Relaxed structures: GaSe

One point defect at a time was put into GaSe: Ga vacancy; Se vacancy; Ga-on-Se antisite. The perfect cell has 32 atoms. Its lattice was held, and the atoms relaxed.

A neutral Ga vacancy in GaSe (P63/mmc), 32-atom cell, relaxed in PBE+D3(BJ) (GPAW):
31
Lattice="7.5536 0 0 -3.7768 6.5416 0 0 0 15.9613" pbc="T T T"
Se 3.777 4.321 1.603
Se 1.781 0.968 1.817
Se 5.773 0.968 1.817
Se 0 3.958 2.112
Ga 3.777 2.102 2.686
Ga -1.901 5.307 2.921
Ga 1.901 5.307 2.921
Ga 0 1.867 3.565
Ga 3.777 2.396 5.117
Ga -1.867 5.622 5.356
Ga 1.868 5.622 5.356
Se 1.577 1.509 5.759
Se 5.977 1.509 5.759
Se 3.777 4.485 6.468
Se 0 4.744 6.586
Se 0 2.142 9.602
Se 3.777 2.146 9.612
Se -1.891 5.42 9.632
Se 1.892 5.42 9.632
Ga 1.886 1.064 10.807
Ga 5.668 1.064 10.807
Ga 0 4.319 10.798
Ga 3.777 4.323 10.814
Ga 1.886 1.055 13.272
Ga 5.669 1.055 13.272
Ga 0 4.317 13.262
Ga 3.777 4.318 13.275
Se 0 2.145 14.465
Se 3.777 2.138 14.463
Se -1.884 5.412 14.454
Se 1.885 5.412 14.454

A neutral Se vacancy in GaSe (P63/mmc), 32-atom cell, relaxed in PBE+D3(BJ) (GPAW):
{"group": "P3m1", "cell": {"a": 7.554, "c": 15.961}, "sites": [["Ga", "1a", 0, 0, 0.174], ["Ga", "1a", 0, 0, 0.3274], ["Ga", "1c", "2/3", "1/3", 0.6688], ["Ga", "1c", "2/3", "1/3", 0.8219], ["Ga", "3d", 0.0001, 0.5001, 0.1754], ["Ga", "3d", 0.0002, 0.5001, 0.3291], ["Ga", "3d", 0.1511, 0.3022, 0.6698], ["Ga", "3d", 0.163, 0.3261, 0.8255], ["Se", "1a", 0, 0, 0.9055], ["Se", "1c", "2/3", "1/3", 0.1009], ["Se", "1c", "2/3", "1/3", 0.4028], ["Se", "3d", 0.0039, 0.502, 0.5993], ["Se", "3d", 0.1657, 0.3314, 0.4031], ["Se", "3d", 0.1672, 0.3344, 0.1006], ["Se", "3d", 0.5005, 0.0009, 0.897]]}

A neutral Ga-on-Se antisite in GaSe (P63/mmc), 32-atom cell, spin-polarized, relaxed in PBE+D3(BJ) (GPAW):
{"group": "P3m1", "cell": {"a": 7.554, "c": 15.961}, "sites": [["Ga", "1a", 0, 0, 0.1732], ["Ga", "1a", 0, 0, 0.3264], ["Ga", "1a", 0, 0, 0.6179], ["Ga", "1c", "2/3", "1/3", 0.6704], ["Ga", "1c", "2/3", "1/3", 0.8248], ["Ga", "3d", 0.0009, 0.5005, 0.3292], ["Ga", "3d", 0.0013, 0.5006, 0.1753], ["Ga", "3d", 0.1702, 0.3403, 0.8243], ["Ga", "3d", 0.1752, 0.3504, 0.6695], ["Se", "1a", 0, 0, 0.8944], ["Se", "1c", "2/3", "1/3", 0.1019], ["Se", "1c", "2/3", "1/3", 0.4023], ["Se", "3d", 0.1649, 0.3298, 0.4034], ["Se", "3d", 0.1672, 0.3344, 0.1002], ["Se", "3d", 0.5012, 0.0024, 0.5934], ["Se", "3d", 0.5013, 0.0027, 0.9008]]}
